Computed properties of TlCdSbCl6 (P312)

The starting structure is a calculated one from the Alexandria database (agm005088838).

Method
Structure relaxed by r2SCAN in the program VASP. Relaxed separately: the hybrid HSE06 (VASP), PBEsol (VASP) and the machine-learned potential PET-OMat-S.

Computing times, on virtual CPUs of a shared Intel Xeon server
Method | k-points | One run
r2SCAN (VASP) | 4×4×4 | 2.4 min on 1 CPU
PBEsol (VASP) | 4×4×4 | 72 s on 1 CPU
SCAN (VASP) | 4×4×4 | 3.9 min on 1 CPU
TASK (VASP) | 4×4×4 | 1.9 min on 1 CPU
HSE06 (VASP) | 2×2×2 | 5.3 min on 1 CPU
HSEsol (VASP) | 3×3×2 | 3.1 min on 6 CPUs
PET-OMat-S | n/a | under 1 s on 1 CPU
One run is the wall time to compute the 9-atom cell from scratch, at fixed geometry with those k-points, plus any analysis of its bands, orbitals and charges, which differs between methods. Semilocal runs correct the energies, forces and stresses of HSE06 (VASP) for a coarse k-mesh, and a single run's time leaves them out.

Spin-orbit coupling is left out of the properties listed below, though the crystal holds Sb and Tl. The HSE06 k-mesh is coarse, which can put its gap about 0.1 eV off.

Structure
{"space_group": "P312 (No. 149)", "abc_angstrom": [6.888, 6.888, 6.911], "angles": [90, 90, 120], "sites": [["Cl", "6l", 0.0023, 0.3715, 0.2801], ["Cd", "1d", 0.3333, 0.6667, 0.5], ["Sb", "1f", 0.6667, 0.3333, 0.5], ["Tl", "1a", 0, 0, 0]]}

Tl has 6 Cl at 3.20 Å; Cd has 6 Cl at 2.65 Å; Sb has 6 Cl at 2.67 Å.

Properties
Property | Method and value
Band gap (eV) | r2SCAN gives 3.32, HSE06 gives 3.90, PBEsol gives 2.90
Formation energy (eV/atom) | r2SCAN gives −1.149, HSE06 gives −1.037, PBEsol gives −0.999, PET-OMat-S gives −1.180
Volume per atom (Å³) | r2SCAN gives 31.55, HSE06 gives 32.61, PBEsol gives 30.70, PET-OMat-S gives 33.22
Mean static permittivity | PBEsol gives 14.6
Bulk modulus (GPa) | PBEsol gives 18, PET-OMat-S gives 15
Harmonic-mean electron mass (m_e) | r2SCAN gives 1.184, PBEsol gives 1.158
Harmonic-mean hole mass (m_e) | r2SCAN gives 1.74, PBEsol gives 1.71

In r2SCAN the gap is indirect; the valence edge is mainly Cl p. Local-orbital PBEsol in the program GPAW disagrees on the harmonic-mean hole mass, giving 0.97 m_e.

Stability
At 0 K, PBEsol finds no imaginary vibration at the zone centre.